Crystal record: NaAgTa2S6 (C2/m)

The starting structure is that of AgTaS3 (Cmcm), with half of the Ag replaced by Na in one ordered arrangement.

Method
Structure relaxed by PBE in the program GPAW. Also run on that structure: the hybrid PBE0 (VASP) and r2SCAN (VASP). Relaxed separately: the machine-learned potential PET-MAD-S 1.6.

Computing times, on virtual CPUs of a shared server
Method | k-points | One run
PBE (GPAW) | 9×9×4 | 3.9 min on 8 CPUs
r2SCAN (VASP) | 9×9×4 | not given
PBE0 (VASP) | 5×5×2 | not given
PET-MAD-S 1.6 | n/a | under 1 s on 1 CPU
One run is the wall time to compute the 10-atom cell from scratch, at fixed geometry with those k-points, plus any analysis of its bands, orbitals and charges, which differs between methods.

The formation energy's elemental references include the S8 molecule.

Structure
The crystal is monoclinic (C2/m). Its primitive cell in POSCAR format:
NaAgTa2S6
1.0
0 -3.4113 0
-7.2789 1.7056 0.2283
0.2529 0 -7.8545
Na S Ag Ta
1 6 1 2
Direct
0 0 0.5
0.3265 0.6529 0.4382
0.6735 0.3471 0.5618
0.6756 0.3513 0.9219
0.3244 0.6487 0.0781
0.1108 0.2217 0.2378
0.8892 0.7783 0.7622
0 0 0
0.739 0.4779 0.2479
0.261 0.5221 0.7521

Ta has 8 S at 2.53 to 2.70 Å.

Properties
Property | Method and value
Band gap (eV) | PBE gives 0.23, PBE0 gives 1.56, r2SCAN gives 0.44
Formation energy (eV/atom) | PBE gives −0.854, PET-MAD-S 1.6 gives −1.015
Volume per atom (Å³) | PBE gives 19.48, PET-MAD-S 1.6 gives 19.09
Bulk modulus (GPa) | PET-MAD-S 1.6 gives 71

The PBE gap is so narrow that the bands may be crossed or inverted.

Stability
At 0 K, PET-MAD-S 1.6 finds no imaginary vibration in a supercell of 40 atoms.